Relaxed structures: ScRhCu2

In ScRhCu2, every Cu atom was replaced by Zn, Ag or Au. Each began in the structure of ScRhCu2, and the atoms and the lattice relaxed within its symmetry.

ScRhCu2 (I4/mmm), relaxed in r2SCAN (our DFT code):
{"group": "I4/mmm", "cell": {"a": 3.675, "c": 8.249}, "sites": [["Cu", "4d", 0, 0.5, 0.25], ["Rh", "2b", 0, 0, 0.5], ["Sc", "2a", 0, 0, 0]]}

ScRhCu2 (I4/mmm), relaxed in MS2 (VASP):
{"group": "I4/mmm", "cell": {"a": 3.696, "c": 8.101}, "sites": [["Cu", "4d", 0, 0.5, 0.25], ["Rh", "2b", 0, 0, 0.5], ["Sc", "2a", 0, 0, 0]]}

ScRhCu2 (I4/mmm), relaxed in r2SCAN-L (VASP):
{"group": "I4/mmm", "cell": {"a": 3.705, "c": 8.293}, "sites": [["Cu", "4d", 0, 0.5, 0.25], ["Rh", "2b", 0, 0, 0.5], ["Sc", "2a", 0, 0, 0]]}

ScRhZn2 (I4/mmm), relaxed in PBEsol (our DFT code):
{"group": "I4/mmm", "cell": {"a": 3.853, "c": 8.011}, "sites": [["Rh", "2b", 0, 0, 0.5], ["Sc", "2a", 0, 0, 0], ["Zn", "4d", 0, 0.5, 0.25]]}

ScRhZn2 (I4/mmm), relaxed in MS2 (VASP):
{"group": "I4/mmm", "cell": {"a": 3.887, "c": 7.986}, "sites": [["Rh", "2b", 0, 0, 0.5], ["Sc", "2a", 0, 0, 0], ["Zn", "4d", 0, 0.5, 0.25]]}

ScRhZn2 (I4/mmm), relaxed in r2SCAN-L (VASP):
{"group": "I4/mmm", "cell": {"a": 3.891, "c": 8.16}, "sites": [["Rh", "2b", 0, 0, 0.5], ["Sc", "2a", 0, 0, 0], ["Zn", "4d", 0, 0.5, 0.25]]}

ScRhZn2 (I4/mmm), relaxed in LDA (SIESTA):
{"group": "I4/mmm", "cell": {"a": 3.787, "c": 7.962}, "sites": [["Rh", "2b", 0, 0, 0.5], ["Sc", "2a", 0, 0, 0], ["Zn", "4d", 0, 0.5, 0.25]]}

ScRhAg2 (I4/mmm), relaxed in PBEsol (our DFT code):
{"group": "I4/mmm", "cell": {"a": 3.825, "c": 8.87}, "sites": [["Ag", "4d", 0, 0.5, 0.25], ["Rh", "2b", 0, 0, 0.5], ["Sc", "2a", 0, 0, 0]]}

ScRhAg2 (I4/mmm), relaxed in MS2 (VASP):
{"group": "I4/mmm", "cell": {"a": 3.853, "c": 8.895}, "sites": [["Ag", "4d", 0, 0.5, 0.25], ["Rh", "2b", 0, 0, 0.5], ["Sc", "2a", 0, 0, 0]]}

ScRhAg2 (I4/mmm), relaxed in r2SCAN-L (VASP):
{"group": "I4/mmm", "cell": {"a": 3.865, "c": 9.1}, "sites": [["Ag", "4d", 0, 0.5, 0.25], ["Rh", "2b", 0, 0, 0.5], ["Sc", "2a", 0, 0, 0]]}

ScRhAg2 (I4/mmm), relaxed in LDA (SIESTA):
{"group": "I4/mmm", "cell": {"a": 3.789, "c": 8.785}, "sites": [["Ag", "4d", 0, 0.5, 0.25], ["Rh", "2b", 0, 0, 0.5], ["Sc", "2a", 0, 0, 0]]}

ScRhAu2 (I4/mmm), relaxed in MS2 (VASP):
{"group": "I4/mmm", "cell": {"a": 3.911, "c": 8.564}, "sites": [["Au", "4d", 0, 0.5, 0.25], ["Rh", "2b", 0, 0, 0.5], ["Sc", "2a", 0, 0, 0]]}

ScRhAu2 (I4/mmm), relaxed in r2SCAN-L (VASP):
{"group": "I4/mmm", "cell": {"a": 3.953, "c": 8.704}, "sites": [["Au", "4d", 0, 0.5, 0.25], ["Rh", "2b", 0, 0, 0.5], ["Sc", "2a", 0, 0, 0]]}

ScRhAu2 (I4/mmm), relaxed in LDA (SIESTA):
{"group": "I4/mmm", "cell": {"a": 3.874, "c": 8.478}, "sites": [["Au", "4d", 0, 0.5, 0.25], ["Rh", "2b", 0, 0, 0.5], ["Sc", "2a", 0, 0, 0]]}

ScRhZn2 (I4/mmm), held on the lattice of ScRhCu2, relaxed in r2SCAN (our DFT code):
{"group": "I4/mmm", "cell": {"a": 3.675, "c": 8.249}, "sites": [["Rh", "2b", 0, 0, 0.5], ["Sc", "2a", 0, 0, 0], ["Zn", "4d", 0, 0.5, 0.25]]}

ScRhZn2 (I4/mmm), held on the lattice of ScRhCu2, relaxed in PBEsol (our DFT code):
{"group": "I4/mmm", "cell": {"a": 3.663, "c": 8.148}, "sites": [["Rh", "2b", 0, 0, 0.5], ["Sc", "2a", 0, 0, 0], ["Zn", "4d", 0, 0.5, 0.25]]}

ScRhZn2 (I4/mmm), held on the lattice of ScRhCu2, relaxed in MS2 (VASP):
{"group": "I4/mmm", "cell": {"a": 3.696, "c": 8.101}, "sites": [["Rh", "2b", 0, 0, 0.5], ["Sc", "2a", 0, 0, 0], ["Zn", "4d", 0, 0.5, 0.25]]}

ScRhZn2 (I4/mmm), held on the lattice of ScRhCu2, relaxed in r2SCAN-L (VASP):
{"group": "I4/mmm", "cell": {"a": 3.705, "c": 8.293}, "sites": [["Rh", "2b", 0, 0, 0.5], ["Sc", "2a", 0, 0, 0], ["Zn", "4d", 0, 0.5, 0.25]]}

ScRhZn2 (I4/mmm), held on the lattice of ScRhCu2, relaxed in LDA (SIESTA):
{"group": "I4/mmm", "cell": {"a": 3.617, "c": 8.068}, "sites": [["Rh", "2b", 0, 0, 0.5], ["Sc", "2a", 0, 0, 0], ["Zn", "4d", 0, 0.5, 0.25]]}
